Orthorhombic NbMoGeSi3 from first principles

NbMoGeSi3 was built from WMoGeSi3 (Amm2; itself made from WSi2 by substitution) by replacing W by Nb.

Method
Structure relaxed by PBEsol in the program GPAW. Relaxed separately: the machine-learned potential PET-MAD-S 1.6 and PBE+rVV10L (VASP).

Computing times, on virtual CPUs of a shared server
Method | k-points | One run
PBEsol (GPAW) | 9×10×10 | 3.4 min on 2 CPUs
PBE+rVV10L (VASP) | 9×10×10 | not given
revTPSS (VASP) | 9×10×10 | not given
PET-MAD-S 1.6 | n/a | under 1 s on 1 CPU
One run is the wall time to compute the 6-atom cell from scratch, at fixed geometry with those k-points, plus any analysis of its bands, orbitals and charges, which differs between methods.

The density of states is a broadened average over interpolated bands, and can be 20% or more from the value at the Fermi level itself.

Properties
Property | Method and value
Formation energy (eV/atom) | PBEsol gives −0.489, PET-MAD-S 1.6 gives −0.336, PBE+rVV10L gives −0.422
Volume per atom (Å³) | PBEsol gives 14.26, PET-MAD-S 1.6 gives 14.30, PBE+rVV10L gives 14.53
Bulk modulus (GPa) | PET-MAD-S 1.6 gives 165
Density of states at E_F (states/eV per atom) | PBEsol gives 0.30, PBE+rVV10L gives 0.31

It has no band gap in PBEsol, and the states at the Fermi level are mainly Mo d and Nb d.

Stability
At 0 K, PET-MAD-S 1.6 finds no imaginary vibration in a supercell of 48 atoms.

Structure
The crystal is orthorhombic (Amm2). Its primitive cell in extended XYZ format, in Å:
6
Lattice="4.6005 0 0 0 2.3009 4.0423 0 -2.3009 4.0423" pbc="T T T"
Si 0 0 2.698
Si 2.3 0 1.336
Si 2.3 0 6.767
Ge 0 0 5.392
Mo 2.3 0 4.017
Nb 0 0 0.001